Relaxed structures: Be4TiV

One point defect at a time was put into Be4TiV: Be vacancy; Ti vacancy. The perfect cell has 24 atoms. Its lattice was held, and the atoms relaxed.

A neutral Be vacancy in Be4TiV (F-43m), 24-atom cell, spin-polarized, relaxed in PBEsol (VASP):
{"group": "R3m", "cell": {"a": 8.851, "c": 10.84}, "sites": [["Be", "9b", 0.0017, 0.5008, 0.3753], ["Be", "9b", 0.0824, 0.1649, 0.5442], ["Be", "9b", 0.1686, 0.0843, 0.2053], ["Be", "18c", 0.0005, 0.2514, 0.8745], ["Ti", "3a", 0, 0, 0.9995], ["Ti", "9b", 0.0033, 0.5016, 0], ["V", "3a", 0, 0, 0.749], ["V", "9b", 0.0094, 0.5047, 0.7514]]}

A neutral Ti vacancy in Be4TiV (F-43m), 24-atom cell, spin-polarized, relaxed in PBEsol (VASP):
{"group": "P-43m", "cell": {"a": 6.259}, "sites": [["Be", "4e", 0.3761, 0.3761, 0.3761], ["Be", "12i", 0.1262, 0.1262, 0.3817], ["Ti", "3c", 0, 0.5, 0.5], ["V", "4e", 0.2352, 0.2352, 0.7648]]}
